Relaxed structures: Ta5Mo

Hydrostatic pressure was applied to Ta5Mo. The atoms and the lattice relaxed at each pressure.

Ta5Mo (Cmmm), relaxed in PBEsol (Quantum ESPRESSO):
{"group": "Cmmm", "cell": {"a": 4.612, "b": 13.811, "c": 3.236}, "sites": [["Mo", "2c", 0, 0.5, 0.5], ["Ta", "2a", 0, 0, 0], ["Ta", "4i", 0, 0.3393, 0], ["Ta", "4j", 0, 0.1698, 0.5]]}

Ta5Mo (Cmmm), at 4 GPa, relaxed in r2SCAN (VASP):
{"group": "Cmmm", "cell": {"a": 4.617, "b": 13.888, "c": 3.244}, "sites": [["Mo", "2c", 0, 0.5, 0.5], ["Ta", "2a", 0, 0, 0], ["Ta", "4i", 0, 0.3401, 0], ["Ta", "4j", 0, 0.1708, 0.5]]}

Ta5Mo (Cmmm), at 4 GPa, relaxed in PBEsol (Quantum ESPRESSO):
{"group": "Cmmm", "cell": {"a": 4.585, "b": 13.729, "c": 3.218}, "sites": [["Mo", "2c", 0, 0.5, 0.5], ["Ta", "2a", 0, 0, 0], ["Ta", "4i", 0, 0.3391, 0], ["Ta", "4j", 0, 0.1697, 0.5]]}

Ta5Mo (Cmmm), at 8 GPa, relaxed in r2SCAN (VASP):
{"group": "Cmmm", "cell": {"a": 4.594, "b": 13.798, "c": 3.226}, "sites": [["Mo", "2c", 0, 0.5, 0.5], ["Ta", "2a", 0, 0, 0], ["Ta", "4i", 0, 0.3398, 0], ["Ta", "4j", 0, 0.1706, 0.5]]}

Ta5Mo (Cmmm), at 8 GPa, relaxed in PBEsol (Quantum ESPRESSO):
{"group": "Cmmm", "cell": {"a": 4.559, "b": 13.653, "c": 3.201}, "sites": [["Mo", "2c", 0, 0.5, 0.5], ["Ta", "2a", 0, 0, 0], ["Ta", "4i", 0, 0.339, 0], ["Ta", "4j", 0, 0.1695, 0.5]]}

Ta5Mo (Cmmm), at 12 GPa, relaxed in r2SCAN (VASP):
{"group": "Cmmm", "cell": {"a": 4.571, "b": 13.715, "c": 3.209}, "sites": [["Mo", "2c", 0, 0.5, 0.5], ["Ta", "2a", 0, 0, 0], ["Ta", "4i", 0, 0.3396, 0], ["Ta", "4j", 0, 0.1703, 0.5]]}

Ta5Mo (Cmmm), at 12 GPa, relaxed in PBEsol (Quantum ESPRESSO):
{"group": "Cmmm", "cell": {"a": 4.534, "b": 13.582, "c": 3.185}, "sites": [["Mo", "2c", 0, 0.5, 0.5], ["Ta", "2a", 0, 0, 0], ["Ta", "4i", 0, 0.3388, 0], ["Ta", "4j", 0, 0.1694, 0.5]]}

Ta5Mo (Cmmm), at 16 GPa, relaxed in r2SCAN (VASP):
{"group": "Cmmm", "cell": {"a": 4.549, "b": 13.639, "c": 3.194}, "sites": [["Mo", "2c", 0, 0.5, 0.5], ["Ta", "2a", 0, 0, 0], ["Ta", "4i", 0, 0.3393, 0], ["Ta", "4j", 0, 0.1702, 0.5]]}

Ta5Mo (Cmmm), at 16 GPa, relaxed in PBEsol (Quantum ESPRESSO):
{"group": "Cmmm", "cell": {"a": 4.511, "b": 13.515, "c": 3.17}, "sites": [["Mo", "2c", 0, 0.5, 0.5], ["Ta", "2a", 0, 0, 0], ["Ta", "4i", 0, 0.3386, 0], ["Ta", "4j", 0, 0.1693, 0.5]]}
